Crystal record: Na2Mg2CSe (Pmm2)

Na2Mg2CSe was modelled from K2Zn2CTe (Pmm2; itself made from KZnAs by substitution) by replacing K by Na, then replacing Zn by Mg, then replacing Te by Se.

Structure relaxed by PBEsol in the program VASP. Relaxed separately: the machine-learned potential PET-OMAD-S.

Computing times, on virtual CPUs of a shared server
Method | k-points | One run
PBEsol (VASP) | 9×8×5 | 79 s on 1 CPU
r2SCAN (VASP) | 9×8×5 | 5.1 min on 1 CPU
PET-OMAD-S | n/a | under 1 s on 1 CPU
One run is the wall time to compute the 6-atom cell from scratch, at fixed geometry with those k-points, plus any analysis of its bands, orbitals and charges, which differs between methods.

A machine-learned potential finds that this structure, once disturbed, distorts and gains at least 67 meV per atom. The density of states is a broadened average over interpolated bands, and can be 20% or more from the value at the Fermi level itself. The formation energy's elemental references include diamond-cubic C.

Orthorhombic, Pmm2 (No. 25), with a = 4.053 Å, b = 4.606 Å, c = 6.983 Å
C 1d (1/2, 1/2, 0.303)
Na 1c (1/2, 0, 0.068), 1a (0, 0, 0.496)
Mg 1b (0, 1/2, 0.208), 1d (1/2, 1/2, 0.601)
Se 1b (0, 1/2, 0.825)

Property | PBEsol | PET-OMAD-S
Formation energy (eV/atom) | −0.020 | −0.027
Volume per atom (Å³) | 21.72 | 21.70
Density of states at E_F (states/eV per atom) | 0.07 | n/a

It has no band gap in PBEsol, and the states at the Fermi level are mainly C p. Local-orbital PBE+D3 in the program CP2K has no result, as it failed a test of convergence.

At 0 K, PET-OMAD-S finds it unstable, with imaginary vibration at the zone centre (down to 84i cm⁻¹).